Relaxed structures: K3MoF6

In K3MoF6 at 15 GPa, every K atom was replaced by Li, Na or Cs. Each began in the structure of K3MoF6, and the atoms and the lattice relaxed at 15 GPa within its symmetry.

K3MoF6 (Fm-3m), at 15 GPa, spin-polarized, relaxed in PBEsol (VASP):
{"group": "Fm-3m", "cell": {"a": 8.368}, "sites": [["F", "24e", 0, 0, 0.2351], ["K", "4b", 0, 0, 0.5], ["K", "8c", 0.25, 0.25, 0.25], ["Mo", "4a", 0, 0, 0]]}

Li3MoF6 (Fm-3m), at 15 GPa, spin-polarized, relaxed in PBEsol (VASP):
{"group": "Fm-3m", "cell": {"a": 7.454}, "sites": [["F", "24e", 0, 0, 0.2632], ["Li", "4b", 0, 0, 0.5], ["Li", "8c", 0.25, 0.25, 0.25], ["Mo", "4a", 0, 0, 0]]}

Na3MoF6 (Fm-3m), at 15 GPa, spin-polarized, relaxed in PBEsol (VASP):
{"group": "Fm-3m", "cell": {"a": 7.863}, "sites": [["F", "24e", 0, 0, 0.2499], ["Mo", "4a", 0, 0, 0], ["Na", "4b", 0, 0, 0.5], ["Na", "8c", 0.25, 0.25, 0.25]]}

Cs3MoF6 (Fm-3m), at 15 GPa, spin-polarized, relaxed in PBEsol (VASP):
{"group": "Fm-3m", "cell": {"a": 8.882}, "sites": [["Cs", "4b", 0, 0, 0.5], ["Cs", "8c", 0.25, 0.25, 0.25], ["F", "24e", 0, 0, 0.2218], ["Mo", "4a", 0, 0, 0]]}
